Relaxed structures: InGa6As7

In InGa6As7, one As atom in 14 (site 4 of 4) was replaced by Si, Sn or Sb. All runs used one cell of 28 atoms, in which the atoms and the lattice relaxed.

InGa6As7 (Imm2), relaxed in r2SCAN:
{"group": "Imm2", "cell": {"a": 4.049, "b": 28.369, "c": 5.728}, "sites": [["As", "2a", 0, 0, 0.7831], ["As", "4d", 0, 0.144, 0.7448], ["As", "4d", 0, 0.2845, 0.7456], ["As", "4d", 0, 0.4235, 0.7435], ["Ga", "4d", 0, 0.0744, 0.0014], ["Ga", "4d", 0, 0.2143, 0.9982], ["Ga", "4d", 0, 0.3544, 0.999], ["In", "2b", 0, 0.5, 0.0009]]}

InGa6As7 (Imm2), relaxed in PBEsol:
{"group": "Imm2", "cell": {"a": 4.044, "b": 28.308, "c": 5.717}, "sites": [["As", "2a", 0, 0, 0.2174], ["As", "4d", 0, 0.144, 0.2551], ["As", "4d", 0, 0.2845, 0.2545], ["As", "4d", 0, 0.4236, 0.2565], ["Ga", "4d", 0, 0.0743, 0.9985], ["Ga", "4d", 0, 0.2142, 0.0014], ["Ga", "4d", 0, 0.3544, 0.0006], ["In", "2b", 0, 0.5, 0.9992]]}

Si substituting for As (site 4 of 4) in InGa6As7 (Imm2), 1 in 14, relaxed in r2SCAN:
28
Lattice="-4.0452 0.0002 -5.731 -4.0239 0.0003 5.716 -2.0235 14.212 -2.8654" pbc="T T T"
As -6.05 4.103 -4.329
As -6.05 8.078 -4.323
As -6.062 12.038 -4.334
Ga -6.063 2.128 -2.872
Ga -6.105 6.091 -2.852
Ga -6.061 10.059 -2.882
As -4.04 2.188 -1.471
Si -8.08 6.128 -1.464
As -4.039 6.126 -1.477
As -8.076 10.122 -1.46
As -4.04 10.103 -1.464
As -4.041 14.21 -1.239
Ga -8.062 4.198 -0.064
Ga -8.062 8.069 -0.075
In -4.033 0.01 -0.022
Ga -4.035 4.161 0
Ga -4.035 8.1 -0.004
Ga -8.065 12.101 -0.019
Ga -4.033 12.085 -0.011
As -6.068 4.104 1.394
As -6.069 8.078 1.399
As -6.052 12.028 1.389
As -6.052 0.011 1.621
Ga -6.038 10.053 2.844
In -6.043 14.205 2.838
Ga -6.036 2.136 2.853
Ga -5.99 6.092 2.869
As -4.03 2.171 4.27

Si substituting for As (site 4 of 4) in InGa6As7 (Imm2), 1 in 14, relaxed in PBEsol:
28
Lattice="-4.0393 0.0002 -5.7189 -4.016 0 5.7024 -2.02 14.1826 -2.8597" pbc="T T T"
As -6.038 4.094 -4.322
As -6.037 8.059 -4.316
As -6.053 12.014 -4.324
Ga -6.054 2.123 -2.866
Ga -6.052 10.036 -2.875
Ga -6.096 6.076 -2.846
As -4.034 2.185 -1.468
Si -8.066 6.116 -1.464
As -4.032 6.113 -1.479
As -8.062 10.102 -1.457
As -4.033 10.08 -1.462
Ga -8.048 4.191 -0.065
Ga -8.048 8.054 -0.075
In -4.027 0.011 -0.024
Ga -4.027 4.154 0.001
Ga -4.027 8.083 -0.003
Ga -8.051 12.079 -0.02
Ga -4.026 12.06 -0.013
As -6.059 4.096 1.389
As -6.06 8.058 1.394
As -6.041 12.002 1.386
As -6.042 0.012 1.614
As -2.015 -0.001 1.62
Ga -6.023 2.132 2.846
Ga -6.026 10.03 2.838
In -6.032 14.174 2.829
Ga -5.978 6.077 2.862
As -4.023 2.166 4.262

Sn substituting for As (site 4 of 4) in InGa6As7 (Imm2), 1 in 14, relaxed in r2SCAN:
28
Lattice="-4.0217 -0.0018 -5.8247 -4.0227 0.002 5.8254 -2.0112 14.2989 -2.9077" pbc="T T T"
Ga -4.022 4.032 -5.822
Ga -4.021 12.227 -5.803
As -6.023 4.049 -4.398
As -6.02 8.203 -4.389
As -6.032 12.128 -4.385
Ga -5.977 6.125 -3.056
Ga -6.05 2.098 -2.887
Ga -1.993 2.126 -2.884
Ga -6.048 10.163 -2.895
In -2.009 14.233 -2.894
As -4.022 2.177 -1.488
As -4.022 6.161 -1.474
As -4.022 10.187 -1.474
As -8.045 10.286 -1.463
Sn -8.045 6.171 -1.433
As -4.024 14.28 -1.241
In -4.024 0.006 0.003
Ga -4.022 4.143 -0.009
Ga -4.022 8.189 -0.009
Ga -8.045 8.313 -0.002
Ga -4.024 12.163 0.017
As -6.043 4.064 1.426
As -6.047 8.195 1.433
As -6.035 12.089 1.435
As -6.032 0.028 1.667
Ga -6.092 6.128 2.77
Ga -6.019 10.142 2.933
As -4.022 2.084 4.361

Sn substituting for As (site 4 of 4) in InGa6As7 (Imm2), 1 in 14, relaxed in PBEsol:
28
Lattice="-4.0131 -0.0019 -5.8148 -4.0136 0.0015 5.8152 -2.0059 14.2665 -2.9032" pbc="T T T"
Ga -4.012 4.02 -5.81
Ga -4.011 12.204 -5.794
As -6.01 4.039 -4.39
As -6.006 8.184 -4.383
As -6.018 12.102 -4.378
Ga -5.965 6.11 -3.048
Ga -6.038 2.092 -2.883
Ga -1.988 2.121 -2.879
Ga -6.034 10.139 -2.889
In -2.004 14.196 -2.891
As -4.014 2.171 -1.486
As -4.012 6.148 -1.471
As -4.012 10.164 -1.472
As -8.026 10.266 -1.462
Sn -8.029 6.156 -1.428
As -4.014 14.248 -1.244
In -4.015 0.006 0
Ga -4.013 4.135 -0.009
Ga -4.013 8.17 -0.008
Ga -8.026 8.299 -0.001
Ga -4.014 12.137 0.015
As -6.029 4.053 1.423
As -6.033 8.175 1.43
As -6.021 12.059 1.431
As -6.019 0.03 1.66
Ga -6.077 6.112 2.766
Ga -6.005 10.116 2.929
As -4.013 2.075 4.355

Sb substituting for As (site 4 of 4) in InGa6As7 (Imm2), 1 in 14, relaxed in r2SCAN:
28
Lattice="-4.0739 -0.0013 -5.7625 -4.074 0.0013 5.7626 -2.0369 14.2589 -2.8781" pbc="T T T"
In -6.11 14.211 -8.617
Ga -4.073 4.011 -5.725
Ga -4.074 8.288 -5.729
Ga -4.073 12.179 -5.739
As -6.111 4.064 -4.353
As -6.11 12.091 -4.353
As -6.109 8.156 -4.348
Ga -6.024 6.109 -2.969
Ga -2.125 6.109 -2.969
Ga -6.117 2.098 -2.859
Ga -2.031 2.114 -2.856
Ga -6.116 10.13 -2.872
Ga -2.031 10.116 -2.871
As -4.074 2.171 -1.478
Sb -8.149 6.147 -1.464
As -4.074 6.144 -1.472
As -8.148 10.227 -1.467
As -4.073 10.16 -1.467
As -4.075 14.247 -1.244
In -4.075 0.002 0.016
Ga -4.074 4.14 -0.016
Ga -4.074 8.157 -0.018
Ga -4.074 12.137 0.02
As -6.111 4.072 1.409
As -6.113 8.15 1.414
As -6.111 12.066 1.406
As -6.11 0.018 1.633
As -4.074 2.104 4.29

Sb substituting for As (site 4 of 4) in InGa6As7 (Imm2), 1 in 14, relaxed in PBEsol:
28
Lattice="-4.0683 -0.0014 -5.749 -4.0684 0.0011 5.7491 -2.0337 14.225 -2.8714" pbc="T T T"
In -6.102 14.175 -8.598
Ga -4.068 4.001 -5.711
Ga -4.068 8.272 -5.714
Ga -4.068 12.153 -5.726
As -6.103 4.054 -4.343
As -6.101 8.135 -4.338
As -6.101 12.063 -4.343
Ga -6.015 6.093 -2.961
Ga -2.122 6.093 -2.96
Ga -6.108 2.092 -2.852
Ga -6.107 10.105 -2.863
Ga -2.028 10.089 -2.862
Ga -2.028 2.11 -2.849
As -4.068 2.165 -1.475
Sb -8.137 6.134 -1.46
As -4.068 6.13 -1.467
As -4.067 10.136 -1.464
As -8.137 10.206 -1.466
As -4.069 14.214 -1.245
In -4.069 0.001 0.015
Ga -4.068 4.131 -0.014
Ga -4.068 8.139 -0.016
Ga -4.068 12.109 0.02
As -6.101 4.063 1.405
As -6.104 8.129 1.409
As -6.103 12.036 1.401
As -6.102 0.02 1.625
As -4.068 2.096 4.279
